Relaxed structures: NaBiS2

In NaBiS2, one S atom in 14 was replaced by Cl, As or Se. All runs used one cell of 28 atoms, in which the atoms and the lattice relaxed.

Cl substituting for S in NaBiS2 (R-3m), 1 in 14, relaxed in r2SCAN:
{"group": "R3", "cell": {"a": 10.883, "c": 19.963}, "sites": [["Bi", "3a", 0, 0, 0.2816], ["Bi", "9b", 0.042, 0.2337, 0.9518], ["Bi", "9b", 0.1337, 0.7164, 0.2905], ["Cl", "3a", 0, 0, 0.5232], ["Na", "3a", 0, 0, 0.7859], ["Na", "9b", 0.0483, 0.2436, 0.4526], ["Na", "9b", 0.1445, 0.7154, 0.7863], ["S", "3a", 0, 0, 0.031], ["S", "9b", 0.0474, 0.2355, 0.2073], ["S", "9b", 0.0478, 0.2378, 0.6983], ["S", "9b", 0.1331, 0.7058, 0.0315], ["S", "9b", 0.1449, 0.7151, 0.5411]]}

Cl substituting for S in NaBiS2 (R-3m), 1 in 14, relaxed in PBE:
{"group": "R3", "cell": {"a": 10.951, "c": 20.193}, "sites": [["Bi", "3a", 0, 0, 0.2821], ["Bi", "9b", 0.0422, 0.2339, 0.9518], ["Bi", "9b", 0.1333, 0.7166, 0.2902], ["Cl", "3a", 0, 0, 0.5248], ["Na", "3a", 0, 0, 0.7859], ["Na", "9b", 0.0498, 0.2448, 0.4528], ["Na", "9b", 0.1448, 0.7153, 0.7862], ["S", "3a", 0, 0, 0.0305], ["S", "9b", 0.0474, 0.2358, 0.2078], ["S", "9b", 0.0477, 0.2376, 0.6976], ["S", "9b", 0.1344, 0.7069, 0.031], ["S", "9b", 0.1444, 0.7147, 0.5415]]}

As substituting for S in NaBiS2 (R-3m), 1 in 14, spin-polarized, relaxed in r2SCAN:
{"group": "R3", "cell": {"a": 10.707, "c": 20.364}, "sites": [["As", "3a", 0, 0, 0.5355], ["Bi", "3a", 0, 0, 0.2887], ["Bi", "9b", 0.0495, 0.2397, 0.9536], ["Bi", "9b", 0.1464, 0.7146, 0.2835], ["Na", "3a", 0, 0, 0.7862], ["Na", "9b", 0.0544, 0.2525, 0.4493], ["Na", "9b", 0.1422, 0.7123, 0.7863], ["S", "3a", 0, 0, 0.0326], ["S", "9b", 0.0467, 0.2383, 0.2071], ["S", "9b", 0.0509, 0.2377, 0.6982], ["S", "9b", 0.1405, 0.7129, 0.5402], ["S", "9b", 0.1525, 0.7231, 0.034]]}

As substituting for S in NaBiS2 (R-3m), 1 in 14, spin-polarized, relaxed in PBE:
{"group": "R3", "cell": {"a": 10.779, "c": 20.572}, "sites": [["As", "3a", 0, 0, 0.4645], ["Bi", "3a", 0, 0, 0.7116], ["Bi", "9b", 0.048, 0.8128, 0.3828], ["Bi", "9b", 0.1431, 0.4272, 0.7131], ["Na", "3a", 0, 0, 0.2137], ["Na", "9b", 0.0455, 0.8086, 0.8803], ["Na", "9b", 0.1346, 0.4141, 0.2177], ["S", "3a", 0, 0, 0.9679], ["S", "9b", 0.0464, 0.8072, 0.1258], ["S", "9b", 0.0561, 0.8186, 0.6333], ["S", "9b", 0.1421, 0.4284, 0.4589], ["S", "9b", 0.1463, 0.4289, 0.9688]]}

Se substituting for S in NaBiS2 (R-3m), 1 in 14, relaxed in r2SCAN:
{"group": "R3", "cell": {"a": 10.729, "c": 20.316}, "sites": [["Bi", "3a", 0, 0, 0.2862], ["Bi", "9b", 0.0475, 0.2379, 0.9528], ["Bi", "9b", 0.1405, 0.7146, 0.2863], ["Na", "3a", 0, 0, 0.7858], ["Na", "9b", 0.0498, 0.2463, 0.4507], ["Na", "9b", 0.1427, 0.7135, 0.7861], ["S", "3a", 0, 0, 0.0321], ["S", "9b", 0.0469, 0.2366, 0.207], ["S", "9b", 0.0485, 0.2377, 0.6985], ["S", "9b", 0.1422, 0.7129, 0.54], ["S", "9b", 0.144, 0.7167, 0.0324], ["Se", "3a", 0, 0, 0.5349]]}

Se substituting for S in NaBiS2 (R-3m), 1 in 14, relaxed in PBE:
{"group": "R3", "cell": {"a": 10.8, "c": 20.524}, "sites": [["Bi", "3a", 0, 0, 0.428], ["Bi", "9b", 0.0481, 0.8072, 0.0946], ["Bi", "9b", 0.1429, 0.4288, 0.4282], ["Na", "3a", 0, 0, 0.9286], ["Na", "9b", 0.0467, 0.8092, 0.5948], ["Na", "9b", 0.1365, 0.42, 0.9304], ["S", "3a", 0, 0, 0.6827], ["S", "9b", 0.0462, 0.8089, 0.8404], ["S", "9b", 0.0502, 0.8107, 0.349], ["S", "9b", 0.1436, 0.43, 0.1734], ["S", "9b", 0.1441, 0.429, 0.683], ["Se", "3a", 0, 0, 0.179]]}
